Crystal record: Be2Mg2SeTe3 (P-4m2)

Be2Mg2SeTe3 was derived from Be2Zn2STe3 (P-4m2; itself made from ZnTe by substitution) by replacing Zn by Mg, then replacing S by Se.

Structure relaxed by HSE06 in our DFT code. Relaxed separately: r2SCAN (our DFT code) and the machine-learned potential MACE-MPA-0+D3(BJ).

Computing times, on virtual CPUs of a shared AMD EPYC server
Method | k-points | One run
HSE06 (our DFT code) | 6×6×2 | 78 s on 2 CPUs
HSE06 (VASP) | 5×5×2 | not given
r2SCAN (our DFT code) | 6×6×2 | 48 s on 1 CPU
mBJ (VASP) | 6×6×2 | not given
DD-RSH-CAM (VASP) | 4×4×1 | not given
MACE-MPA-0+D3(BJ) | n/a | under 1 s on 1 CPU
One run is the wall time to compute the 8-atom cell from scratch, at fixed geometry with those k-points, plus any analysis of its bands, orbitals and charges, which differs between methods. One run of DD-RSH-CAM (VASP) leaves out the run for its permittivity. Semilocal runs correct the energies, forces and stresses of HSE06 (VASP) for a coarse k-mesh, and a single run's time leaves them out.

Spin-orbit coupling is left out of the properties listed below, though the crystal holds Te.

Property | Method and value
Band gap (eV) | HSE06 gives 2.77, r2SCAN gives 2.50
Formation energy (eV/atom) | HSE06 gives −0.758, r2SCAN gives −0.761, MACE-MPA-0+D3(BJ) gives −0.559
Volume per atom (Å³) | HSE06 gives 26.02, r2SCAN gives 26.23, MACE-MPA-0+D3(BJ) gives 25.47
Bulk modulus (GPa) | MACE-MPA-0+D3(BJ) gives 53
Harmonic-mean electron mass (m_e) | r2SCAN gives 0.352
Shear modulus (GPa) | MACE-MPA-0+D3(BJ) gives 8

In HSE06 the gap is direct; the valence edge is mainly Te p. Local-orbital LDA in the program GPAW disagrees on the harmonic-mean electron mass, giving 0.183 m_e.

At 0 K, HSE06 finds no imaginary vibration at the zone centre, though MACE-MPA-0+D3(BJ) finds it unstable, with imaginary vibration in a supercell of 32 atoms (down to 29i cm⁻¹).

The crystal is tetragonal (P-4m2). Its primitive cell in extended XYZ format, in Å:
8
Lattice="4.1202 0 0 0 4.1202 0 0 0 12.2639" pbc="T T T"
Be 2.06 0 4.968
Be 0 2.06 7.296
Se 2.06 2.06 6.132
Mg 2.06 0 10.464
Mg 0 2.06 1.8
Te 2.06 2.06 0
Te 0 0 3.616
Te 0 0 8.648

Mg has 4 Te at 2.74 to 2.75 Å; Be has 2 Se at 2.37 and 2 Te at 2.46 Å.